Relaxed structures: B2NP

One point defect at a time was put into B2NP: B vacancy (next to 3 N and 1 P); N vacancy; H interstitial. The perfect cell has 28 atoms. Its lattice was held, and the atoms relaxed.

A neutral B vacancy (next to 3 N and 1 P) in B2NP (R3m), 28-atom cell, relaxed in LDA (VASP):
{"group": "R3", "cell": {"a": 7.608, "c": 14.338}, "sites": [["B", "3a", 0, 0, 0.4836], ["B", "9b", 0.0341, 0.8008, 0.6804], ["B", "9b", 0.0508, 0.8069, 0.1449], ["B", "9b", 0.1494, 0.438, 0.4839], ["B", "9b", 0.1604, 0.4331, 0.0111], ["N", "3a", 0, 0, 0.3774], ["N", "9b", 0.0409, 0.6095, 0.713], ["N", "9b", 0.1381, 0.4345, 0.3784], ["P", "3a", 0, 0, 0.8903], ["P", "9b", 0.052, 0.8117, 0.5447], ["P", "9b", 0.1451, 0.4288, 0.8729]]}

A neutral N vacancy in B2NP (R3m), 28-atom cell, relaxed in LDA (VASP):
{"group": "R3", "cell": {"a": 7.608, "c": 14.338}, "sites": [["B", "3a", 0, 0, 0.0845], ["B", "3a", 0, 0, 0.732], ["B", "9b", 0.0462, 0.8131, 0.3963], ["B", "9b", 0.0558, 0.8133, 0.8712], ["B", "9b", 0.1341, 0.4158, 0.7316], ["B", "9b", 0.1442, 0.4234, 0.203], ["N", "9b", 0.0447, 0.8137, 0.7637], ["N", "9b", 0.144, 0.4358, 0.096], ["P", "3a", 0, 0, 0.5951], ["P", "9b", 0.0405, 0.8303, 0.2583], ["P", "9b", 0.1449, 0.4214, 0.5954]]}

A neutral H interstitial in B2NP (R3m), 28-atom cell, relaxed in LDA (VASP):
29
Lattice="-4.3136 0.8301 4.7793 1.4379 -4.1507 4.7793 2.8757 3.3206 4.7793" pbc="T T T"
P -1.443 0.866 2.877
P -0.116 -1.593 2.987
P 1.47 0.814 3.048
B -0.44 -1.434 4.868
B -3.901 0.932 4.916
B -1.405 0.91 4.905
B 1.353 0.868 4.96
H 0.503 -1.987 5.25
N -2.869 -0.064 5.443
N -0.17 0.11 5.379
N 1.227 2.417 5.375
N 1.969 -2.726 5.495
B -1.481 -2.46 6.888
B 1.538 -2.536 6.916
B -0.062 0.027 6.921
B 1.361 2.505 6.862
B -2.904 -0.01 7.002
B 2.849 0.033 7.019
B -1.436 2.515 6.967
P 1.389 -0.853 7.702
P -1.452 -0.834 7.79
P -0.033 1.669 7.793
B -1.343 -0.902 9.748
B 1.387 -0.906 9.67
B -0.109 1.639 9.747
N 1.233 0.907 10.15
N 0.046 -1.618 10.186
N -1.487 0.856 10.249
P 0.012 0.026 12.578
